Relaxed structures: PtSe2

In PtSe2, one Se atom in 18 was replaced by P, Sb or Bi. All runs used one cell of 27 atoms, in which the atoms and the lattice relaxed.

P substituting for Se in PtSe2 (P-3m1), 1 in 18, relaxed in PBE+D3(BJ) (VASP):
{"group": "R3m", "cell": {"a": 11.289, "c": 14.373}, "sites": [["P", "3a", 0, 0, 0.6355], ["Pt", "9b", 0.1094, 0.2188, 0.5574], ["Pt", "9b", 0.1106, 0.5553, 0.8897], ["Pt", "9b", 0.1109, 0.2218, 0.8885], ["Se", "3a", 0, 0, 0.3117], ["Se", "3a", 0, 0, 0.9773], ["Se", "9b", 0.2175, 0.1088, 0.7975], ["Se", "9b", 0.2203, 0.1101, 0.4683], ["Se", "9b", 0.2219, 0.1109, 0.1338], ["Se", "18c", 0.0006, 0.3326, 0.645]]}

Sb substituting for Se in PtSe2 (P-3m1), 1 in 18, relaxed in PBE+D3(BJ) (VASP):
{"group": "R3m", "cell": {"a": 11.354, "c": 14.556}, "sites": [["Pt", "9b", 0.108, 0.554, 0.2234], ["Pt", "9b", 0.1109, 0.2217, 0.8868], ["Pt", "9b", 0.1109, 0.5555, 0.8893], ["Sb", "3a", 0, 0, 0.6561], ["Se", "3a", 0, 0, 0.31], ["Se", "3a", 0, 0, 0.9755], ["Se", "9b", 0.2153, 0.1077, 0.7963], ["Se", "9b", 0.2191, 0.1095, 0.4709], ["Se", "9b", 0.2208, 0.1104, 0.1341], ["Se", "18c", 0.0006, 0.332, 0.976]]}

Bi substituting for Se in PtSe2 (P-3m1), 1 in 18, relaxed in PBE+D3(BJ) (VASP):
{"group": "R3m", "cell": {"a": 11.371, "c": 14.755}, "sites": [["Bi", "3a", 0, 0, 0.6588], ["Pt", "9b", 0.1054, 0.5527, 0.2218], ["Pt", "9b", 0.111, 0.2219, 0.8872], ["Pt", "9b", 0.111, 0.5555, 0.8891], ["Se", "3a", 0, 0, 0.3088], ["Se", "3a", 0, 0, 0.9747], ["Se", "9b", 0.2159, 0.1079, 0.798], ["Se", "9b", 0.219, 0.1095, 0.4719], ["Se", "9b", 0.2209, 0.1104, 0.1352], ["Se", "18c", 0.0007, 0.3321, 0.9747]]}
